Relaxed structures: ScTiSnN

In ScTiSnN, every Sn atom was replaced by Ge, Hf or Pb. Each began in the structure of ScTiSnN, and the atoms and the lattice relaxed within its symmetry.

ScTiSnN (P-3m1), relaxed in r2SCAN (our DFT code):
{"group": "P-3m1", "cell": {"a": 3.224, "c": 13.91}, "sites": [["N", "1a", 0, 0, 0], ["N", "1b", 0, 0, 0.5], ["Sc", "2d", "1/3", "2/3", 0.0862], ["Sn", "2d", "1/3", "2/3", 0.7387], ["Ti", "2d", "1/3", "2/3", 0.4267]]}

ScTiSnN (P-3m1), relaxed in PBEsol (our DFT code):
{"group": "P-3m1", "cell": {"a": 3.194, "c": 13.842}, "sites": [["N", "1a", 0, 0, 0], ["N", "1b", 0, 0, 0.5], ["Sc", "2d", "1/3", "2/3", 0.0859], ["Sn", "2d", "1/3", "2/3", 0.7387], ["Ti", "2d", "1/3", "2/3", 0.4267]]}

ScTiSnN (P-3m1), relaxed in SCAN+rVV10 (VASP):
{"group": "P-3m1", "cell": {"a": 3.214, "c": 13.83}, "sites": [["N", "1a", 0, 0, 0], ["N", "1b", 0, 0, 0.5], ["Sc", "2d", "1/3", "2/3", 0.0871], ["Sn", "2d", "1/3", "2/3", 0.7389], ["Ti", "2d", "1/3", "2/3", 0.4255]]}

ScTiSnN (P-3m1), relaxed in HSE06 (our DFT code):
{"group": "P-3m1", "cell": {"a": 3.212, "c": 13.874}, "sites": [["N", "1a", 0, 0, 0], ["N", "1b", 0, 0, 0.5], ["Sc", "2d", "1/3", "2/3", 0.0862], ["Sn", "2d", "1/3", "2/3", 0.7384], ["Ti", "2d", "1/3", "2/3", 0.4276]]}

ScTiGeN (P-3m1), relaxed in PBEsol (our DFT code):
{"group": "P-3m1", "cell": {"a": 3.103, "c": 13.141}, "sites": [["Ge", "2d", "1/3", "2/3", 0.7391], ["N", "1a", 0, 0, 0], ["N", "1b", 0, 0, 0.5], ["Sc", "2d", "1/3", "2/3", 0.0935], ["Ti", "2d", "1/3", "2/3", 0.4168]]}

ScTiGeN (P-3m1), relaxed in SCAN+rVV10 (VASP):
{"group": "P-3m1", "cell": {"a": 3.119, "c": 13.15}, "sites": [["Ge", "2d", "1/3", "2/3", 0.7392], ["N", "1a", 0, 0, 0], ["N", "1b", 0, 0, 0.5], ["Sc", "2d", "1/3", "2/3", 0.095], ["Ti", "2d", "1/3", "2/3", 0.4152]]}

ScTiGeN (P-3m1), relaxed in HSE06 (our DFT code):
{"group": "P-3m1", "cell": {"a": 3.13, "c": 13.121}, "sites": [["Ge", "2d", "1/3", "2/3", 0.7384], ["N", "1a", 0, 0, 0], ["N", "1b", 0, 0, 0.5], ["Sc", "2d", "1/3", "2/3", 0.0939], ["Ti", "2d", "1/3", "2/3", 0.4192]]}

ScTiHfN (P-3m1), relaxed in PBEsol (our DFT code):
{"group": "P-3m1", "cell": {"a": 3.064, "c": 15.353}, "sites": [["Hf", "2d", "1/3", "2/3", 0.7373], ["N", "1a", 0, 0, 0], ["N", "1b", 0, 0, 0.5], ["Sc", "2d", "1/3", "2/3", 0.0817], ["Ti", "2d", "1/3", "2/3", 0.4265]]}

ScTiHfN (P-3m1), relaxed in SCAN+rVV10 (VASP):
{"group": "P-3m1", "cell": {"a": 3.08, "c": 15.384}, "sites": [["Hf", "2d", "1/3", "2/3", 0.737], ["N", "1a", 0, 0, 0], ["N", "1b", 0, 0, 0.5], ["Sc", "2d", "1/3", "2/3", 0.0824], ["Ti", "2d", "1/3", "2/3", 0.4253]]}

ScTiHfN (P-3m1), relaxed in HSE06 (our DFT code):
{"group": "P-3m1", "cell": {"a": 3.098, "c": 15.414}, "sites": [["Hf", "2d", "1/3", "2/3", 0.7361], ["N", "1a", 0, 0, 0], ["N", "1b", 0, 0, 0.5], ["Sc", "2d", "1/3", "2/3", 0.0813], ["Ti", "2d", "1/3", "2/3", 0.4263]]}

ScTiPbN (P-3m1), relaxed in PBEsol (our DFT code):
{"group": "P-3m1", "cell": {"a": 3.237, "c": 14.024}, "sites": [["N", "1a", 0, 0, 0], ["N", "1b", 0, 0, 0.5], ["Pb", "2d", "1/3", "2/3", 0.7391], ["Sc", "2d", "1/3", "2/3", 0.0833], ["Ti", "2d", "1/3", "2/3", 0.4301]]}

ScTiPbN (P-3m1), relaxed in SCAN+rVV10 (VASP):
{"group": "P-3m1", "cell": {"a": 3.26, "c": 13.955}, "sites": [["N", "1a", 0, 0, 0], ["N", "1b", 0, 0, 0.5], ["Pb", "2d", "1/3", "2/3", 0.7387], ["Sc", "2d", "1/3", "2/3", 0.0848], ["Ti", "2d", "1/3", "2/3", 0.4291]]}

ScTiPbN (P-3m1), relaxed in HSE06 (our DFT code):
{"group": "P-3m1", "cell": {"a": 3.257, "c": 14.043}, "sites": [["N", "1a", 0, 0, 0], ["N", "1b", 0, 0, 0.5], ["Pb", "2d", "1/3", "2/3", 0.7388], ["Sc", "2d", "1/3", "2/3", 0.0836], ["Ti", "2d", "1/3", "2/3", 0.431]]}

ScTiPbN (P-3m1), held on the lattice of ScTiSnN, relaxed in r2SCAN (our DFT code):
{"group": "P-3m1", "cell": {"a": 3.224, "c": 13.914}, "sites": [["N", "1a", 0, 0, 0], ["N", "1b", 0, 0, 0.5], ["Pb", "2d", "1/3", "2/3", 0.7394], ["Sc", "2d", "1/3", "2/3", 0.0844], ["Ti", "2d", "1/3", "2/3", 0.429]]}

ScTiPbN (P-3m1), held on the lattice of ScTiSnN, relaxed in PBEsol (our DFT code):
{"group": "P-3m1", "cell": {"a": 3.194, "c": 13.842}, "sites": [["N", "1a", 0, 0, 0], ["N", "1b", 0, 0, 0.5], ["Pb", "2d", "1/3", "2/3", 0.7394], ["Sc", "2d", "1/3", "2/3", 0.0843], ["Ti", "2d", "1/3", "2/3", 0.4288]]}

ScTiPbN (P-3m1), held on the lattice of ScTiSnN, relaxed in SCAN+rVV10 (VASP):
{"group": "P-3m1", "cell": {"a": 3.215, "c": 13.823}, "sites": [["N", "1a", 0, 0, 0], ["N", "1b", 0, 0, 0.5], ["Pb", "2d", "1/3", "2/3", 0.7392], ["Sc", "2d", "1/3", "2/3", 0.0857], ["Ti", "2d", "1/3", "2/3", 0.4278]]}

ScTiPbN (P-3m1), held on the lattice of ScTiSnN, relaxed in HSE06 (our DFT code):
{"group": "P-3m1", "cell": {"a": 3.211, "c": 13.876}, "sites": [["N", "1a", 0, 0, 0], ["N", "1b", 0, 0, 0.5], ["Pb", "2d", "1/3", "2/3", 0.7391], ["Sc", "2d", "1/3", "2/3", 0.0845], ["Ti", "2d", "1/3", "2/3", 0.4295]]}
